Relaxed structures: SrCaGe

In SrCaGe, one Ca atom in 8 was replaced by Y or In. All runs used one cell of 24 atoms, in which the atoms and the lattice relaxed.

Y substituting for Ca in SrCaGe (P4/nmm), 1 in 8, spin-polarized, relaxed in r2SCAN:
{"group": "I-4m2", "cell": {"a": 9.889, "c": 15.51}, "sites": [["Ca", "2b", 0, 0, 0.5], ["Ca", "4f", 0, 0.5, 0.0019], ["Ca", "8g", 0.2476, 0.2476, 0.5], ["Ge", "8i", 0, 0.2424, 0.1112], ["Ge", "8i", 0, 0.2499, 0.6155], ["Sr", "8i", 0, 0.2425, 0.3145], ["Sr", "8i", 0, 0.2562, 0.8187], ["Y", "2a", 0, 0, 0]]}

Y substituting for Ca in SrCaGe (P4/nmm), 1 in 8, spin-polarized, relaxed in PBEsol:
{"group": "I-4m2", "cell": {"a": 9.78, "c": 15.37}, "sites": [["Ca", "2b", 0, 0, 0.5], ["Ca", "4f", 0, 0.5, 0.0019], ["Ca", "8g", 0.2474, 0.2474, 0.5], ["Ge", "8i", 0, 0.2422, 0.1117], ["Ge", "8i", 0, 0.2501, 0.616], ["Sr", "8i", 0, 0.2433, 0.3148], ["Sr", "8i", 0, 0.2557, 0.8191], ["Y", "2a", 0, 0, 0]]}

In substituting for Ca in SrCaGe (P4/nmm), 1 in 8, relaxed in r2SCAN:
{"group": "I-4m2", "cell": {"a": 9.759, "c": 15.593}, "sites": [["Ca", "2b", 0, 0, 0.5], ["Ca", "4f", 0, 0.5, 0.5014], ["Ca", "8g", 0.2442, 0.2442, 0], ["Ge", "8i", 0, 0.2452, 0.1166], ["Ge", "8i", 0, 0.251, 0.6138], ["In", "2a", 0, 0, 0], ["Sr", "8i", 0, 0.2446, 0.8176], ["Sr", "8i", 0, 0.2474, 0.3203]]}

In substituting for Ca in SrCaGe (P4/nmm), 1 in 8, relaxed in PBEsol:
{"group": "I-4m2", "cell": {"a": 9.642, "c": 15.488}, "sites": [["Ca", "2b", 0, 0, 0.5], ["Ca", "4f", 0, 0.5, 0.5012], ["Ca", "8g", 0.2445, 0.2445, 0], ["Ge", "8i", 0, 0.2436, 0.1171], ["Ge", "8i", 0, 0.2509, 0.6149], ["In", "2a", 0, 0, 0], ["Sr", "8i", 0, 0.2453, 0.818], ["Sr", "8i", 0, 0.2461, 0.3205]]}
